Ta4Se9S3 (Pm)

Ta4Se9S3 was built from TaSe3 (P21/m) by replacing 25% of the Se by S in an ordered pattern.

How was it computed?
r2SCAN+D3(BJ): meta-GGA DFT (VASP), gave the structure
rev-vdW-DF2: plane-wave DFT (VASP), relaxed for itself

Computing times, on virtual CPUs of a shared Intel Xeon server
Method | k-points | One run
r2SCAN+D3(BJ) (VASP) | 4×9×3 | not given
r2SCAN+D3(BJ) (GPAW) | 4×9×3 | 19 min on 8 CPUs
rev-vdW-DF2 (VASP) | 4×9×3 | not given
OFR2 (VASP) | 4×9×3 | not given
HSE06+D3(BJ) (VASP) | 2×5×2 | not given
One run is the wall time to compute the 16-atom cell from scratch, at fixed geometry with those k-points, plus any analysis of its bands, orbitals and charges, which differs between methods.

The formation energy's elemental references include the S8 molecule. The density of states is a broadened average over interpolated bands, and can be 20% or more from the value at the Fermi level itself.

Where are the atoms?
The crystal is monoclinic (Pm). Its primitive cell in POSCAR format:
Ta4Se9S3
1.0
9.6211 0 0.124
0 3.4765 0
-3.0645 0 9.9029
Se S Ta
9 3 4
Direct
0.1202 0.75 0.5978
0.8796 0.25 0.4008
0.4202 0.75 0.09
0.5769 0.25 0.9147
0.5808 0.75 0.3715
0.4267 0.25 0.6344
0.2596 0.25 0.3811
0.9161 0.75 0.8491
0.0753 0.25 0.145
0.7538 0.75 0.618
0.7923 0.75 0.1418
0.2038 0.25 0.8573
0.0442 0.75 0.3217
0.9525 0.25 0.6746
0.3712 0.75 0.8062
0.6268 0.25 0.1961

What does the calculation predict?
Formation energy (eV/atom): r2SCAN+D3(BJ) gives −0.817, rev-vdW-DF2 gives −0.746
Volume per atom (Å³): r2SCAN+D3(BJ) gives 20.78, rev-vdW-DF2 gives 20.82
Density of states within 0.4 eV of E_F (states/eV per atom): r2SCAN+D3(BJ) gives 0.19, rev-vdW-DF2 gives 0.22

It has no band gap in r2SCAN+D3(BJ), and the states at the Fermi level are mainly Se p and Ta d.

What is known of its stability?
Its r2SCAN+D3(BJ) energy of mixing from TaSe3 and TaS3 in the P21/m structure is +7 meV/atom.